Relaxed structures: CdSbO2F

Biaxial strain was applied to CdSbO2F in the (100) plane. Positive strain is tensile. Indices refer to the conventional cell of the ordered crystal (P21/m). The atoms and the rest of the lattice relaxed, so that the only stress is the imposed one.

CdSbO2F (P21/m), relaxed in HSE06+D3(BJ) (our DFT code):
{"group": "P2_1/m", "cell": {"a": 5.243, "b": 3.935, "c": 7.357, "beta": 97.23}, "sites": [["Cd", "2e", 0.2056, 0.75, 0.4183], ["F", "2e", 0.4075, 0.25, 0.6416], ["O", "2e", 0.0231, 0.25, 0.3397], ["O", "2e", 0.0515, 0.25, 0.9147], ["Sb", "2e", 0.2004, 0.75, 0.8929]]}

CdSbO2F (P21/m), relaxed in LDA (CP2K):
{"group": "P2_1/m", "cell": {"a": 5.145, "b": 3.955, "c": 7.371, "beta": 94.81}, "sites": [["Cd", "2e", 0.2042, 0.75, 0.4084], ["F", "2e", 0.3942, 0.25, 0.6452], ["O", "2e", 0.0291, 0.25, 0.3451], ["O", "2e", 0.0444, 0.25, 0.9079], ["Sb", "2e", 0.2063, 0.75, 0.8823]]}

CdSbO2F (P21/m), -0.5% biaxial strain in the (100) plane, relaxed in r2SCAN+D3(BJ) (our DFT code):
{"group": "P2_1/m", "cell": {"a": 5.308, "b": 3.923, "c": 7.377, "beta": 96.96}, "sites": [["Cd", "2e", 0.2098, 0.75, 0.4211], ["F", "2e", 0.4026, 0.25, 0.6352], ["O", "2e", 0.0254, 0.25, 0.3405], ["O", "2e", 0.0488, 0.25, 0.9127], ["Sb", "2e", 0.1981, 0.75, 0.8907]]}

CdSbO2F (P21/m), -0.5% biaxial strain in the (100) plane, relaxed in rVV10 (our DFT code):
{"group": "P2_1/m", "cell": {"a": 5.383, "b": 4.013, "c": 7.455, "beta": 97.5}, "sites": [["Cd", "2e", 0.2077, 0.75, 0.4175], ["F", "2e", 0.4107, 0.25, 0.6477], ["O", "2e", 0.0241, 0.25, 0.3439], ["O", "2e", 0.0498, 0.25, 0.9124], ["Sb", "2e", 0.2012, 0.75, 0.8915]]}

CdSbO2F (P21/m), -0.5% biaxial strain in the (100) plane, relaxed in HSE06+D3(BJ) (our DFT code):
{"group": "P2_1/m", "cell": {"a": 5.281, "b": 3.915, "c": 7.32, "beta": 97.56}, "sites": [["Cd", "2e", 0.2071, 0.75, 0.4193], ["F", "2e", 0.4095, 0.25, 0.6423], ["O", "2e", 0.022, 0.25, 0.3404], ["O", "2e", 0.0515, 0.25, 0.9146], ["Sb", "2e", 0.2005, 0.75, 0.8939]]}

CdSbO2F (P21/m), -0.5% biaxial strain in the (100) plane, relaxed in LDA (CP2K):
{"group": "P2_1/m", "cell": {"a": 5.181, "b": 3.935, "c": 7.333, "beta": 94.95}, "sites": [["Cd", "2e", 0.2056, 0.75, 0.4089], ["F", "2e", 0.3958, 0.25, 0.6453], ["O", "2e", 0.0282, 0.25, 0.3456], ["O", "2e", 0.0444, 0.25, 0.9077], ["Sb", "2e", 0.2064, 0.75, 0.8828]]}

CdSbO2F (P21/m), +0.5% biaxial strain in the (100) plane, relaxed in r2SCAN+D3(BJ) (our DFT code):
{"group": "P2_1/m", "cell": {"a": 5.229, "b": 3.962, "c": 7.452, "beta": 96.3}, "sites": [["Cd", "2e", 0.2068, 0.75, 0.4193], ["F", "2e", 0.3983, 0.25, 0.6337], ["O", "2e", 0.0278, 0.25, 0.3391], ["O", "2e", 0.0488, 0.25, 0.9129], ["Sb", "2e", 0.198, 0.75, 0.8888]]}

CdSbO2F (P21/m), +0.5% biaxial strain in the (100) plane, relaxed in rVV10 (our DFT code):
{"group": "P2_1/m", "cell": {"a": 5.309, "b": 4.053, "c": 7.53, "beta": 96.92}, "sites": [["Cd", "2e", 0.2047, 0.75, 0.4156], ["F", "2e", 0.4071, 0.25, 0.6468], ["O", "2e", 0.0261, 0.25, 0.3429], ["O", "2e", 0.0497, 0.25, 0.9126], ["Sb", "2e", 0.201, 0.75, 0.8895]]}

CdSbO2F (P21/m), +0.5% biaxial strain in the (100) plane, relaxed in HSE06+D3(BJ) (our DFT code):
{"group": "P2_1/m", "cell": {"a": 5.207, "b": 3.955, "c": 7.393, "beta": 96.94}, "sites": [["Cd", "2e", 0.2041, 0.75, 0.4174], ["F", "2e", 0.4056, 0.25, 0.641], ["O", "2e", 0.0241, 0.25, 0.3391], ["O", "2e", 0.0516, 0.25, 0.9148], ["Sb", "2e", 0.2003, 0.75, 0.892]]}

CdSbO2F (P21/m), +0.5% biaxial strain in the (100) plane, relaxed in LDA (CP2K):
{"group": "P2_1/m", "cell": {"a": 5.108, "b": 3.975, "c": 7.407, "beta": 94.64}, "sites": [["Cd", "2e", 0.2027, 0.75, 0.408], ["F", "2e", 0.3923, 0.25, 0.6447], ["O", "2e", 0.0302, 0.25, 0.3445], ["O", "2e", 0.0444, 0.25, 0.9082], ["Sb", "2e", 0.2063, 0.75, 0.8817]]}

CdSbO2F (P21/m), +1% biaxial strain in the (100) plane, relaxed in r2SCAN+D3(BJ) (our DFT code):
{"group": "P2_1/m", "cell": {"a": 5.188, "b": 3.982, "c": 7.489, "beta": 95.99}, "sites": [["Cd", "2e", 0.2051, 0.75, 0.4183], ["F", "2e", 0.3961, 0.25, 0.633], ["O", "2e", 0.0291, 0.25, 0.3383], ["O", "2e", 0.049, 0.25, 0.913], ["Sb", "2e", 0.198, 0.75, 0.8879]]}

CdSbO2F (P21/m), +1% biaxial strain in the (100) plane, relaxed in rVV10 (our DFT code):
{"group": "P2_1/m", "cell": {"a": 5.271, "b": 4.073, "c": 7.567, "beta": 96.65}, "sites": [["Cd", "2e", 0.2031, 0.75, 0.4147], ["F", "2e", 0.4053, 0.25, 0.6464], ["O", "2e", 0.0271, 0.25, 0.3423], ["O", "2e", 0.0497, 0.25, 0.9127], ["Sb", "2e", 0.2009, 0.75, 0.8887]]}

CdSbO2F (P21/m), +1% biaxial strain in the (100) plane, relaxed in HSE06+D3(BJ) (our DFT code):
{"group": "P2_1/m", "cell": {"a": 5.169, "b": 3.974, "c": 7.43, "beta": 96.65}, "sites": [["Cd", "2e", 0.2024, 0.75, 0.4164], ["F", "2e", 0.4037, 0.25, 0.6404], ["O", "2e", 0.0252, 0.25, 0.3385], ["O", "2e", 0.0517, 0.25, 0.9149], ["Sb", "2e", 0.2002, 0.75, 0.8911]]}

CdSbO2F (P21/m), +1% biaxial strain in the (100) plane, relaxed in LDA (CP2K):
{"group": "P2_1/m", "cell": {"a": 5.072, "b": 3.995, "c": 7.444, "beta": 94.53}, "sites": [["Cd", "2e", 0.2011, 0.75, 0.4077], ["F", "2e", 0.3908, 0.25, 0.6444], ["O", "2e", 0.0313, 0.25, 0.344], ["O", "2e", 0.0444, 0.25, 0.9085], ["Sb", "2e", 0.2063, 0.75, 0.8813]]}

CdSbO2F (P21/m), +1% biaxial strain in the (100) plane, other dimensions held, relaxed in r2SCAN+D3(BJ) (our DFT code):
{"group": "P2_1/m", "cell": {"a": 5.27, "b": 3.982, "c": 7.489, "beta": 96.7}, "sites": [["Cd", "2e", 0.2071, 0.75, 0.4216], ["F", "2e", 0.4013, 0.25, 0.6321], ["O", "2e", 0.0276, 0.25, 0.3394], ["O", "2e", 0.0486, 0.25, 0.9134], ["Sb", "2e", 0.195, 0.75, 0.8894]]}

CdSbO2F (P21/m), +1% biaxial strain in the (100) plane, other dimensions held, relaxed in rVV10 (our DFT code):
{"group": "P2_1/m", "cell": {"a": 5.347, "b": 4.073, "c": 7.568, "beta": 97.26}, "sites": [["Cd", "2e", 0.2049, 0.75, 0.4176], ["F", "2e", 0.4099, 0.25, 0.6454], ["O", "2e", 0.026, 0.25, 0.3432], ["O", "2e", 0.0494, 0.25, 0.913], ["Sb", "2e", 0.1981, 0.75, 0.8901]]}

CdSbO2F (P21/m), +1% biaxial strain in the (100) plane, other dimensions held, relaxed in HSE06+D3(BJ) (our DFT code):
{"group": "P2_1/m", "cell": {"a": 5.245, "b": 3.974, "c": 7.431, "beta": 97.3}, "sites": [["Cd", "2e", 0.2042, 0.75, 0.4194], ["F", "2e", 0.4086, 0.25, 0.6395], ["O", "2e", 0.0238, 0.25, 0.3394], ["O", "2e", 0.0514, 0.25, 0.9153], ["Sb", "2e", 0.1975, 0.75, 0.8926]]}

CdSbO2F (P21/m), +1% biaxial strain in the (100) plane, other dimensions held, relaxed in LDA (CP2K):
{"group": "P2_1/m", "cell": {"a": 5.145, "b": 3.995, "c": 7.444, "beta": 94.89}, "sites": [["Cd", "2e", 0.2027, 0.75, 0.4095], ["F", "2e", 0.3956, 0.25, 0.6442], ["O", "2e", 0.0302, 0.25, 0.345], ["O", "2e", 0.0437, 0.25, 0.9083], ["Sb", "2e", 0.2032, 0.75, 0.8819]]}
